Relaxed structures: InAl3N4

One point defect at a time was put into InAl3N4: Al vacancy (site 2 of 3); In vacancy. The perfect cell has 32 atoms. Its lattice was held, and the atoms relaxed.

A neutral Al vacancy (site 2 of 3) in InAl3N4 (P3m1), 32-atom cell, spin-polarized, relaxed in PBEsol (VASP):
{"group": "P3m1", "cell": {"a": 6.414, "c": 10.461}, "sites": [["Al", "1b", "1/3", "2/3", 0.5141], ["Al", "1b", "1/3", "2/3", 0.9867], ["Al", "3d", 0.0043, 0.5022, 0.7531], ["Al", "3d", 0.3347, 0.1673, 0.5158], ["Al", "3d", 0.336, 0.168, 0.9827], ["In", "1a", 0, 0, 0.2545], ["In", "3d", 0.0002, 0.5001, 0.2532], ["N", "1a", 0, 0, 0.4631], ["N", "1a", 0, 0, 0.9503], ["N", "1b", "1/3", "2/3", 0.1652], ["N", "1b", "1/3", "2/3", 0.6957], ["N", "3d", 0.0015, 0.5007, 0.4585], ["N", "3d", 0.002, 0.501, 0.9332], ["N", "3d", 0.3332, 0.1666, 0.1641], ["N", "3d", 0.3729, 0.1864, 0.6924]]}
